Crystal record: BaSrHfPbO6 (P42/mmc)

This crystal was modelled from BaSrHfZrO6 (F-43m) by rearranging the Zr and Hf atoms into a pattern of space group P42/mmc, then replacing Zr by Pb.

The geometry is from PBEsol (our DFT code, 420 eV cutoff) under symmetry constraints. Single-point runs followed with the hybrid HSE06 (VASP). Values from the machine-learned potential MACE-MPA-0 follow a separate relaxation.

Computing times, on virtual CPUs of a shared Intel Xeon (Granite Rapids) server
Method | k-points | One run
PBEsol (our DFT code) | 4×4×3 | 48 s on 1 CPU
MS2 (VASP) | 4×4×3 | not given
HSE06 (VASP) | 2×2×2 | not given
MACE-MPA-0 | n/a | under 1 s on 1 CPU
One run is the wall time to compute the 20-atom cell from scratch, at fixed geometry with those k-points, plus any analysis of its bands, orbitals and charges, which differs between methods.

A machine-learned potential finds that this structure, once disturbed, distorts and gains at least 27 meV per atom. Spin-orbit coupling is left out of the properties listed below, though the crystal holds Pb.

Property | PBEsol | HSE06 | MACE-MPA-0
Band gap (eV) | 1.77 | 3.19 | n/a
Formation energy (eV/atom) | −2.557 | n/a | −2.657
Volume per atom (Å³) | 14.68 | n/a | 15.26
Bulk modulus (GPa) | 146 | n/a | 135
Shear modulus (GPa) | 81 | n/a | 75
Highest TO phonon at Γ (cm⁻¹) | 779 | n/a | 736

In PBEsol the gap is direct; the valence edge is mainly O p; the conduction edge is mainly Pb s and O p.

At 0 K, PBEsol finds it unstable, with imaginary vibration at the zone centre (down to 167i cm⁻¹).

data_BaSrHfPbO6
_symmetry_space_group_name_H-M 'P42/mmc'
_symmetry_Int_Tables_number 131
_cell_length_a 5.915
_cell_length_b 5.915
_cell_length_c 8.395
_cell_angle_alpha 90
_cell_angle_beta 90
_cell_angle_gamma 90
loop_
_atom_site_label
_atom_site_fract_x
_atom_site_fract_y
_atom_site_fract_z
O1 0 0 0
O2 0.5 0.5 0
O3 0.2554 0.2554 0.25
Sr1 0.5 0 0
Pb1 0 0 0.25
Hf1 0.5 0.5 0.25
Ba1 0 0.5 0

Hf has 6 O at 2.05 to 2.10 Å; Pb has 6 O at 2.10 to 2.14 Å.